Relaxed structures: Sn7Ge4Si

In Sn7Ge4Si, every Sn atom was replaced by C or Pb. Each began in the structure of Sn7Ge4Si, and the atoms and the lattice relaxed within its symmetry.

Sn7Ge4Si (P3m1), relaxed in LDA (VASP):
{"group": "P3m1", "cell": {"a": 4.334, "c": 21.364}, "sites": [["Ge", "1a", 0, 0, 0.9499], ["Ge", "1b", "1/3", "2/3", 0.6229], ["Ge", "1c", "2/3", "1/3", 0.4311], ["Ge", "1c", "2/3", "1/3", 0.7862], ["Si", "1a", 0, 0, 0.461], ["Sn", "1a", 0, 0, 0.0727], ["Sn", "1a", 0, 0, 0.5827], ["Sn", "1b", "1/3", "2/3", 0.1251], ["Sn", "1b", "1/3", "2/3", 0.2552], ["Sn", "1b", "1/3", "2/3", 0.7463], ["Sn", "1c", "2/3", "1/3", 0.3074], ["Sn", "1c", "2/3", "1/3", 0.9095]]}

Sn7Ge4Si (P3m1), relaxed in r2SCAN+SOC (our DFT code):
{"group": "P3m1", "cell": {"a": 4.372, "c": 21.511}, "sites": [["Ge", "1a", 0, 0, 0.9502], ["Ge", "1b", "1/3", "2/3", 0.623], ["Ge", "1c", "2/3", "1/3", 0.4303], ["Ge", "1c", "2/3", "1/3", 0.7865], ["Si", "1a", 0, 0, 0.4612], ["Sn", "1a", 0, 0, 0.0731], ["Sn", "1a", 0, 0, 0.5828], ["Sn", "1b", "1/3", "2/3", 0.1247], ["Sn", "1b", "1/3", "2/3", 0.2553], ["Sn", "1b", "1/3", "2/3", 0.7464], ["Sn", "1c", "2/3", "1/3", 0.3067], ["Sn", "1c", "2/3", "1/3", 0.9099]]}

Sn7Ge4Si (P3m1), relaxed in HSE06 (our DFT code):
{"group": "P3m1", "cell": {"a": 4.37, "c": 21.498}, "sites": [["Ge", "1a", 0, 0, 0.9507], ["Ge", "1b", "1/3", "2/3", 0.6229], ["Ge", "1c", "2/3", "1/3", 0.4297], ["Ge", "1c", "2/3", "1/3", 0.7868], ["Si", "1a", 0, 0, 0.4611], ["Sn", "1a", 0, 0, 0.0737], ["Sn", "1a", 0, 0, 0.5826], ["Sn", "1b", "1/3", "2/3", 0.1247], ["Sn", "1b", "1/3", "2/3", 0.2552], ["Sn", "1b", "1/3", "2/3", 0.7464], ["Sn", "1c", "2/3", "1/3", 0.3061], ["Sn", "1c", "2/3", "1/3", 0.9103]]}

Sn7Ge4Si (P3m1), relaxed in HSEsol+SOC (our DFT code):
{"group": "P3m1", "cell": {"a": 4.326, "c": 21.281}, "sites": [["Ge", "1a", 0, 0, 0.9507], ["Ge", "1b", "1/3", "2/3", 0.6229], ["Ge", "1c", "2/3", "1/3", 0.4297], ["Ge", "1c", "2/3", "1/3", 0.7868], ["Si", "1a", 0, 0, 0.4609], ["Sn", "1a", 0, 0, 0.0737], ["Sn", "1a", 0, 0, 0.5826], ["Sn", "1b", "1/3", "2/3", 0.1247], ["Sn", "1b", "1/3", "2/3", 0.2552], ["Sn", "1b", "1/3", "2/3", 0.7464], ["Sn", "1c", "2/3", "1/3", 0.3061], ["Sn", "1c", "2/3", "1/3", 0.9104]]}

C7Ge4Si (P3m1), relaxed in PBEsol (our DFT code):
{"group": "P3m1", "cell": {"a": 2.952, "c": 17.515}, "sites": [["C", "1a", 0, 0, 0.0846], ["C", "1a", 0, 0, 0.6174], ["C", "1b", "1/3", "2/3", 0.1131], ["C", "1b", "1/3", "2/3", 0.1996], ["C", "1b", "1/3", "2/3", 0.7732], ["C", "1c", "2/3", "1/3", 0.2276], ["C", "1c", "2/3", "1/3", 0.9279], ["Ge", "1a", 0, 0, 0.9719], ["Ge", "1b", "1/3", "2/3", 0.662], ["Ge", "1c", "2/3", "1/3", 0.3448], ["Ge", "1c", "2/3", "1/3", 0.8172], ["Si", "1a", 0, 0, 0.5108]]}

C7Ge4Si (P3m1), relaxed in LDA (VASP):
{"group": "P3m1", "cell": {"a": 2.952, "c": 17.518}, "sites": [["C", "1a", 0, 0, 0.0855], ["C", "1a", 0, 0, 0.6162], ["C", "1b", "1/3", "2/3", 0.1138], ["C", "1b", "1/3", "2/3", 0.1998], ["C", "1b", "1/3", "2/3", 0.7728], ["C", "1c", "2/3", "1/3", 0.2274], ["C", "1c", "2/3", "1/3", 0.9281], ["Ge", "1a", 0, 0, 0.9726], ["Ge", "1b", "1/3", "2/3", 0.6615], ["Ge", "1c", "2/3", "1/3", 0.3446], ["Ge", "1c", "2/3", "1/3", 0.8173], ["Si", "1a", 0, 0, 0.5103]]}

C7Ge4Si (P3m1), relaxed in r2SCAN+SOC (our DFT code):
{"group": "P3m1", "cell": {"a": 2.969, "c": 17.751}, "sites": [["C", "1a", 0, 0, 0.0815], ["C", "1a", 0, 0, 0.6229], ["C", "1b", "1/3", "2/3", 0.1103], ["C", "1b", "1/3", "2/3", 0.1955], ["C", "1b", "1/3", "2/3", 0.776], ["C", "1c", "2/3", "1/3", 0.224], ["C", "1c", "2/3", "1/3", 0.928], ["Ge", "1a", 0, 0, 0.9704], ["Ge", "1b", "1/3", "2/3", 0.6661], ["Ge", "1c", "2/3", "1/3", 0.3389], ["Ge", "1c", "2/3", "1/3", 0.8184], ["Si", "1a", 0, 0, 0.5181]]}

C7Ge4Si (P3m1), relaxed in HSE06 (our DFT code):
{"group": "P3m1", "cell": {"a": 2.957, "c": 17.634}, "sites": [["C", "1a", 0, 0, 0.0827], ["C", "1a", 0, 0, 0.6209], ["C", "1b", "1/3", "2/3", 0.1111], ["C", "1b", "1/3", "2/3", 0.1969], ["C", "1b", "1/3", "2/3", 0.775], ["C", "1c", "2/3", "1/3", 0.225], ["C", "1c", "2/3", "1/3", 0.928], ["Ge", "1a", 0, 0, 0.9709], ["Ge", "1b", "1/3", "2/3", 0.6648], ["Ge", "1c", "2/3", "1/3", 0.3407], ["Ge", "1c", "2/3", "1/3", 0.8179], ["Si", "1a", 0, 0, 0.516]]}

C7Ge4Si (P3m1), relaxed in HSEsol+SOC (our DFT code):
{"group": "P3m1", "cell": {"a": 2.938, "c": 17.513}, "sites": [["C", "1a", 0, 0, 0.0832], ["C", "1a", 0, 0, 0.6201], ["C", "1b", "1/3", "2/3", 0.1115], ["C", "1b", "1/3", "2/3", 0.1977], ["C", "1b", "1/3", "2/3", 0.7746], ["C", "1c", "2/3", "1/3", 0.2256], ["C", "1c", "2/3", "1/3", 0.928], ["Ge", "1a", 0, 0, 0.9711], ["Ge", "1b", "1/3", "2/3", 0.6642], ["Ge", "1c", "2/3", "1/3", 0.3416], ["Ge", "1c", "2/3", "1/3", 0.8177], ["Si", "1a", 0, 0, 0.5148]]}

Pb7Ge4Si (P3m1), unstable to distortion according to a learned potential, relaxed in PBEsol (our DFT code):
{"group": "P3m1", "cell": {"a": 4.201, "c": 25.078}, "sites": [["Ge", "1a", 0, 0, 0.9348], ["Ge", "1b", "1/3", "2/3", 0.6289], ["Ge", "1c", "2/3", "1/3", 0.4498], ["Ge", "1c", "2/3", "1/3", 0.7814], ["Pb", "1a", 0, 0, 0.0437], ["Pb", "1a", 0, 0, 0.5845], ["Pb", "1b", "1/3", "2/3", 0.1245], ["Pb", "1b", "1/3", "2/3", 0.2595], ["Pb", "1b", "1/3", "2/3", 0.7368], ["Pb", "1c", "2/3", "1/3", 0.3391], ["Pb", "1c", "2/3", "1/3", 0.8897], ["Si", "1a", 0, 0, 0.4772]]}

Pb7Ge4Si (P3m1), unstable to distortion according to a learned potential, relaxed in LDA (VASP):
{"group": "P3m1", "cell": {"a": 4.189, "c": 24.837}, "sites": [["Ge", "1a", 0, 0, 0.9366], ["Ge", "1b", "1/3", "2/3", 0.6287], ["Ge", "1c", "2/3", "1/3", 0.448], ["Ge", "1c", "2/3", "1/3", 0.7823], ["Pb", "1a", 0, 0, 0.0459], ["Pb", "1a", 0, 0, 0.5839], ["Pb", "1b", "1/3", "2/3", 0.1251], ["Pb", "1b", "1/3", "2/3", 0.2589], ["Pb", "1b", "1/3", "2/3", 0.7372], ["Pb", "1c", "2/3", "1/3", 0.3369], ["Pb", "1c", "2/3", "1/3", 0.8911], ["Si", "1a", 0, 0, 0.4755]]}

Pb7Ge4Si (P3m1), unstable to distortion according to a learned potential, relaxed in r2SCAN+SOC (our DFT code):
{"group": "P3m1", "cell": {"a": 4.315, "c": 24.571}, "sites": [["Ge", "1a", 0, 0, 0.9338], ["Ge", "1b", "1/3", "2/3", 0.6281], ["Ge", "1c", "2/3", "1/3", 0.4496], ["Ge", "1c", "2/3", "1/3", 0.7806], ["Pb", "1a", 0, 0, 0.0446], ["Pb", "1a", 0, 0, 0.5868], ["Pb", "1b", "1/3", "2/3", 0.1177], ["Pb", "1b", "1/3", "2/3", 0.2638], ["Pb", "1b", "1/3", "2/3", 0.7392], ["Pb", "1c", "2/3", "1/3", 0.337], ["Pb", "1c", "2/3", "1/3", 0.892], ["Si", "1a", 0, 0, 0.4769]]}

Pb7Ge4Si (P3m1), unstable to distortion according to a learned potential, relaxed in HSE06 (our DFT code):
{"group": "P3m1", "cell": {"a": 4.277, "c": 25.027}, "sites": [["Ge", "1a", 0, 0, 0.9295], ["Ge", "1b", "1/3", "2/3", 0.6294], ["Ge", "1c", "2/3", "1/3", 0.4536], ["Ge", "1c", "2/3", "1/3", 0.7793], ["Pb", "1a", 0, 0, 0.0376], ["Pb", "1a", 0, 0, 0.5885], ["Pb", "1b", "1/3", "2/3", 0.1134], ["Pb", "1b", "1/3", "2/3", 0.2678], ["Pb", "1b", "1/3", "2/3", 0.7381], ["Pb", "1c", "2/3", "1/3", 0.3437], ["Pb", "1c", "2/3", "1/3", 0.8881], ["Si", "1a", 0, 0, 0.4811]]}

Pb7Ge4Si (P3m1), unstable to distortion according to a learned potential, relaxed in HSEsol+SOC (our DFT code):
{"group": "P3m1", "cell": {"a": 4.255, "c": 24.308}, "sites": [["Ge", "1a", 0, 0, 0.9333], ["Ge", "1b", "1/3", "2/3", 0.6283], ["Ge", "1c", "2/3", "1/3", 0.45], ["Ge", "1c", "2/3", "1/3", 0.7805], ["Pb", "1a", 0, 0, 0.0439], ["Pb", "1a", 0, 0, 0.587], ["Pb", "1b", "1/3", "2/3", 0.1181], ["Pb", "1b", "1/3", "2/3", 0.2633], ["Pb", "1b", "1/3", "2/3", 0.7391], ["Pb", "1c", "2/3", "1/3", 0.3377], ["Pb", "1c", "2/3", "1/3", 0.8915], ["Si", "1a", 0, 0, 0.4774]]}

Pb7Ge4Si (P3m1), held on the lattice of Sn7Ge4Si, relaxed in r2SCAN (our DFT code):
{"group": "P3m1", "cell": {"a": 4.373, "c": 21.52}, "sites": [["Ge", "1a", 0, 0, 0.9442], ["Ge", "1b", "1/3", "2/3", 0.6209], ["Ge", "1c", "2/3", "1/3", 0.4419], ["Ge", "1c", "2/3", "1/3", 0.7822], ["Pb", "1a", 0, 0, 0.066], ["Pb", "1a", 0, 0, 0.5825], ["Pb", "1b", "1/3", "2/3", 0.1263], ["Pb", "1b", "1/3", "2/3", 0.258], ["Pb", "1b", "1/3", "2/3", 0.7439], ["Pb", "1c", "2/3", "1/3", 0.3183], ["Pb", "1c", "2/3", "1/3", 0.9051], ["Si", "1a", 0, 0, 0.4607]]}

Pb7Ge4Si (P3m1), held on the lattice of Sn7Ge4Si, relaxed in PBEsol (our DFT code):
{"group": "P3m1", "cell": {"a": 4.357, "c": 21.483}, "sites": [["Ge", "1a", 0, 0, 0.9434], ["Ge", "1b", "1/3", "2/3", 0.6178], ["Ge", "1c", "2/3", "1/3", 0.4494], ["Ge", "1c", "2/3", "1/3", 0.7802], ["Pb", "1a", 0, 0, 0.0654], ["Pb", "1a", 0, 0, 0.5792], ["Pb", "1b", "1/3", "2/3", 0.1284], ["Pb", "1b", "1/3", "2/3", 0.2607], ["Pb", "1b", "1/3", "2/3", 0.7412], ["Pb", "1c", "2/3", "1/3", 0.3246], ["Pb", "1c", "2/3", "1/3", 0.9034], ["Si", "1a", 0, 0, 0.4564]]}

Pb7Ge4Si (P3m1), held on the lattice of Sn7Ge4Si, relaxed in LDA (VASP):
{"group": "P3m1", "cell": {"a": 4.334, "c": 21.363}, "sites": [["Ge", "1a", 0, 0, 0.9452], ["Ge", "1b", "1/3", "2/3", 0.6182], ["Ge", "1c", "2/3", "1/3", 0.4465], ["Ge", "1c", "2/3", "1/3", 0.7813], ["Pb", "1a", 0, 0, 0.0676], ["Pb", "1a", 0, 0, 0.579], ["Pb", "1b", "1/3", "2/3", 0.1285], ["Pb", "1b", "1/3", "2/3", 0.26], ["Pb", "1b", "1/3", "2/3", 0.7418], ["Pb", "1c", "2/3", "1/3", 0.3215], ["Pb", "1c", "2/3", "1/3", 0.9049], ["Si", "1a", 0, 0, 0.4555]]}

Pb7Ge4Si (P3m1), held on the lattice of Sn7Ge4Si, relaxed in r2SCAN+SOC (our DFT code):
{"group": "P3m1", "cell": {"a": 4.372, "c": 21.511}, "sites": [["Ge", "1a", 0, 0, 0.9439], ["Ge", "1b", "1/3", "2/3", 0.6209], ["Ge", "1c", "2/3", "1/3", 0.4424], ["Ge", "1c", "2/3", "1/3", 0.7821], ["Pb", "1a", 0, 0, 0.0659], ["Pb", "1a", 0, 0, 0.5823], ["Pb", "1b", "1/3", "2/3", 0.1262], ["Pb", "1b", "1/3", "2/3", 0.2583], ["Pb", "1b", "1/3", "2/3", 0.7437], ["Pb", "1c", "2/3", "1/3", 0.3186], ["Pb", "1c", "2/3", "1/3", 0.9051], ["Si", "1a", 0, 0, 0.4607]]}

Pb7Ge4Si (P3m1), held on the lattice of Sn7Ge4Si, relaxed in HSE06 (our DFT code):
{"group": "P3m1", "cell": {"a": 4.37, "c": 21.495}, "sites": [["Ge", "1a", 0, 0, 0.9451], ["Ge", "1b", "1/3", "2/3", 0.6212], ["Ge", "1c", "2/3", "1/3", 0.4403], ["Ge", "1c", "2/3", "1/3", 0.7828], ["Pb", "1a", 0, 0, 0.0671], ["Pb", "1a", 0, 0, 0.5824], ["Pb", "1b", "1/3", "2/3", 0.1262], ["Pb", "1b", "1/3", "2/3", 0.2576], ["Pb", "1b", "1/3", "2/3", 0.7442], ["Pb", "1c", "2/3", "1/3", 0.3166], ["Pb", "1c", "2/3", "1/3", 0.9058], ["Si", "1a", 0, 0, 0.4608]]}

Pb7Ge4Si (P3m1), held on the lattice of Sn7Ge4Si, relaxed in HSEsol+SOC (our DFT code):
{"group": "P3m1", "cell": {"a": 4.326, "c": 21.279}, "sites": [["Ge", "1a", 0, 0, 0.9446], ["Ge", "1b", "1/3", "2/3", 0.621], ["Ge", "1c", "2/3", "1/3", 0.4412], ["Ge", "1c", "2/3", "1/3", 0.7825], ["Pb", "1a", 0, 0, 0.0669], ["Pb", "1a", 0, 0, 0.5822], ["Pb", "1b", "1/3", "2/3", 0.1262], ["Pb", "1b", "1/3", "2/3", 0.258], ["Pb", "1b", "1/3", "2/3", 0.7439], ["Pb", "1c", "2/3", "1/3", 0.3174], ["Pb", "1c", "2/3", "1/3", 0.9056], ["Si", "1a", 0, 0, 0.4604]]}
